Hexagonal TiV4AlC2 from first principles

This crystal was built from TiNb4AlC2 (P-6m2; itself made from Nb2AlC by substitution) by replacing Nb by V.

How was it computed?
We optimised the atoms and lattice with plane-wave r2SCAN in our DFT code, keeping the symmetry. For comparison we relaxed it with the hybrid HSE06 (our DFT code) and PBEsol (our DFT code).

Computing times, on virtual CPUs of a shared AMD EPYC server
Method | k-points | One run
r2SCAN (our DFT code) | 14×14×3 | 60 s on 1 CPU
r2SCAN (VASP) | 14×14×3 | not given
PBEsol (our DFT code) | 14×14×3 | 27 s on 1 CPU
r2SCAN+SOC (our DFT code) | 14×14×3 | 2.1 min on 1 CPU
TM (VASP) | 14×14×3 | not given
HSE06 (our DFT code) | 11×11×3 | 50 s on 4 CPUs
One run is the wall time to compute the 8-atom cell from scratch, at fixed geometry with those k-points, plus any analysis of its bands, orbitals and charges, which differs between methods.

A machine-learned potential finds that this structure, once disturbed, distorts and gains at least 10 meV per atom. The formation energy's elemental references include diamond-cubic C. HSE06 tends to make a metal's bands too wide and its moments too large, so a GGA is often nearer to measurement. The density of states is a broadened average over interpolated bands, and can be 20% or more from the value at the Fermi level itself.

Where are the atoms?
data_TiV4AlC2
_symmetry_space_group_name_H-M 'P-6m2'
_symmetry_Int_Tables_number 187
_cell_length_a 2.882
_cell_length_b 2.882
_cell_length_c 13.486
_cell_angle_alpha 90
_cell_angle_beta 90
_cell_angle_gamma 120
loop_
_atom_site_label
_atom_site_fract_x
_atom_site_fract_y
_atom_site_fract_z
C1 0.3333 0.6667 0.2564
Al1 0.6667 0.3333 0.5
Ti1 0 0 0
V1 0.6667 0.3333 0.1721
V2 0 0 0.3407

What is known of its stability?
At 0 K, PBEsol finds it unstable, with imaginary vibration at the zone centre (down to 108i cm⁻¹).

What does the calculation predict?
Method | Formation energy (eV/atom) | Volume per atom (Å³) | Density of states at E_F (states/eV per atom) | Highest phonon at Γ (cm⁻¹)
r2SCAN | −0.498 | 12.12 | 0.85 | n/a
HSE06 | −0.524 | 11.88 | 0.52 | n/a
PBEsol | −0.457 | 11.93 | 0.92 | 710

It has no band gap in r2SCAN, and the states at the Fermi level are mainly V d and Ti d. It has none in HSE06 either.